Relaxed structures: MnRh6Pt

One point defect at a time was put into MnRh6Pt: Pt-on-Rh antisite (site 2 of 3); H interstitial. The perfect cell has 32 atoms. Its lattice was held, and the atoms relaxed.

MnRh6Pt (Pmmm), spin-polarized, relaxed in r2SCAN:
{"group": "Pmmm", "cell": {"a": 3.819, "b": 5.4, "c": 5.4}, "sites": [["Mn", "1a", 0, 0, 0], ["Pt", "1g", 0, 0.5, 0.5], ["Rh", "1c", 0, 0, 0.5], ["Rh", "1e", 0, 0.5, 0], ["Rh", "4v", 0.5, 0.2485, 0.2476]]}

MnRh6Pt (Pmmm), spin-polarized, relaxed in PBEsol:
{"group": "Pmmm", "cell": {"a": 3.765, "b": 5.353, "c": 5.357}, "sites": [["Mn", "1a", 0, 0, 0], ["Pt", "1g", 0, 0.5, 0.5], ["Rh", "1c", 0, 0, 0.5], ["Rh", "1e", 0, 0.5, 0], ["Rh", "4v", 0.5, 0.2448, 0.2451]]}

A neutral Pt-on-Rh antisite (site 2 of 3) in MnRh6Pt (Pmmm), 32-atom cell, spin-polarized, relaxed in r2SCAN:
{"group": "Fmmm", "cell": {"a": 7.639, "b": 10.801, "c": 21.599}, "sites": [["Mn", "8c", 0, 0.25, 0.25], ["Mn", "8h", 0, 0.2488, 0.5], ["Pt", "4a", 0, 0, 0], ["Pt", "8i", 0, 0, 0.1259], ["Pt", "8i", 0, 0, 0.3746], ["Rh", "4b", 0, 0, 0.5], ["Rh", "8i", 0, 0, 0.2498], ["Rh", "16m", 0, 0.2499, 0.3749], ["Rh", "32p", 0.2482, 0.1268, 0.4375], ["Rh", "32p", 0.2498, 0.1263, 0.3119]]}

A neutral Pt-on-Rh antisite (site 2 of 3) in MnRh6Pt (Pmmm), 32-atom cell, spin-polarized, relaxed in PBEsol:
{"group": "Fmmm", "cell": {"a": 7.531, "b": 10.705, "c": 21.429}, "sites": [["Mn", "8c", 0, 0.25, 0.25], ["Mn", "8h", 0, 0.2479, 0.5], ["Pt", "4a", 0, 0, 0], ["Pt", "8i", 0, 0, 0.1258], ["Pt", "8i", 0, 0, 0.3746], ["Rh", "4b", 0, 0, 0.5], ["Rh", "8i", 0, 0, 0.2498], ["Rh", "16m", 0, 0.2499, 0.1252], ["Rh", "32p", 0.2482, 0.1281, 0.4383], ["Rh", "32p", 0.2498, 0.1277, 0.3111]]}

A neutral H interstitial in MnRh6Pt (Pmmm), 32-atom cell, spin-polarized, relaxed in r2SCAN:
{"group": "Fmmm", "cell": {"a": 7.639, "b": 10.801, "c": 21.599}, "sites": [["H", "4a", 0, 0, 0], ["Mn", "8e", 0.25, 0.25, 0], ["Mn", "8f", 0.25, 0.25, 0.25], ["Pt", "16n", 0.2489, 0, 0.3743], ["Rh", "8d", 0.25, 0, 0.25], ["Rh", "8g", 0.2456, 0, 0.5], ["Rh", "16j", 0.25, 0.25, 0.1255], ["Rh", "16m", 0, 0.1258, 0.188], ["Rh", "16m", 0, 0.126, 0.4375], ["Rh", "16m", 0, 0.1265, 0.3118], ["Rh", "16m", 0, 0.1282, 0.0634]]}

A neutral H interstitial in MnRh6Pt (Pmmm), 32-atom cell, spin-polarized, relaxed in PBEsol:
{"group": "Fmmm", "cell": {"a": 7.531, "b": 10.705, "c": 21.429}, "sites": [["H", "4a", 0, 0, 0], ["Mn", "8e", 0.25, 0.25, 0], ["Mn", "8f", 0.25, 0.25, 0.25], ["Pt", "16n", 0.249, 0, 0.3744], ["Rh", "8d", 0.25, 0, 0.25], ["Rh", "8g", 0.2454, 0, 0.5], ["Rh", "16j", 0.25, 0.25, 0.1255], ["Rh", "16m", 0, 0.1273, 0.1889], ["Rh", "16m", 0, 0.1276, 0.4384], ["Rh", "16m", 0, 0.1278, 0.311], ["Rh", "16m", 0, 0.1296, 0.0626]]}
